Computed properties of BaRh3Sn2 (P6/mmm)

The starting structure is a calculated one from the Alexandria database (agm002351879).

Method
r2SCAN: meta-GGA DFT, gave the structure
PBEsol: plane-wave DFT, relaxed for itself

Computing times, on virtual CPUs of a shared AMD EPYC server
Method | k-points | One run
r2SCAN | 8×8×10 | 53 s on 1 CPU
PBEsol | 8×8×10 | 32 s on 1 CPU
r2SCAN+SOC | 8×8×10 | 94 s on 1 CPU
HSE06 | 7×7×8 | 43 s on 6 CPUs
HISS | 7×7×8 | 33 s on 6 CPUs
PBEsol+DMFT (w2dynamics) | 12×8×8 | not given
One run is the wall time to compute the 6-atom cell from scratch, at fixed geometry with those k-points, plus any analysis of its bands, orbitals and charges, which differs between methods. DMFT's k-points and times are for primitive cells, which can have fewer atoms, and one run covers its bands and all the iterations of its loop.

The plasma energy is the unscreened one, from the bands' slopes on the Fermi surface, which was sampled on a fine grid of its own, and not on the k-mesh. It is not the plasmon's energy, which is shifted by transitions between bands. Among metals that have been measured, Drude fits to optical data mostly come within 10% of such values for simple and noble metals. They are up to about 40% lower for transition metals and their compounds, and lower still for strongly correlated ones. The mean over directions is a root mean square, and can be far from the value in any one direction: here the values in the basal plane and along c differ by a factor of up to 2.3. The product ρλ of resistivity and mean free path follows from the Fermi surface alone, which was sampled on a fine grid of its own, and not on the k-mesh. It assumes one mean free path λ for all electrons, and gives neither ρ nor λ by itself. The smaller it is, the less resistivity a thin film's or wire's surfaces add. As a guide to real films it is rough: among metals that have been measured, fits to resistivity against thickness match it for some, and are larger for most, at times tenfold. The mean over directions is a harmonic one, and can be far from the value in any one direction: here the values in the basal plane and along c differ by a factor of up to 3.5.

Structure
The crystal is hexagonal (P6/mmm). Its primitive cell in extended XYZ format, in Å:
6
Lattice="6.0488 0 0 -3.0244 5.2384 0 0 0 3.9904" pbc="T T T"
Rh 3.024 0 1.995
Rh 1.512 2.619 1.995
Rh -1.512 2.619 1.995
Sn 0 3.492 0
Sn 3.024 1.746 0
Ba 0 0 0

Properties
Property | Method and value
Formation energy (eV/atom) | r2SCAN gives −0.592, PBEsol gives −0.555
Volume per atom (Å³) | r2SCAN gives 21.07, PBEsol gives 20.52
Drude plasma energy (mean over directions), in eV | r2SCAN gives 4.33, PBEsol gives 4.31
Resistivity times mean free path, ρλ (mean over directions), in 10⁻¹⁶ Ω m² | r2SCAN gives 18.5, PBEsol gives 18.2

It has no band gap in r2SCAN. It has none in HSE06 or HISS either. Dynamical mean-field theory (PBEsol+DMFT in w2dynamics; U = 4.5 eV and J = 0.67 eV on Rh d) describes the paramagnet at 600 K. Such results depend on U and J. The paramagnet is a Fermi liquid. It has a mass enhancement of 1.1 and no large unscreened d moment.

Stability
At 0 K, PBEsol finds an imaginary vibration in a supercell of 72 atoms, which may only come from too few k-points.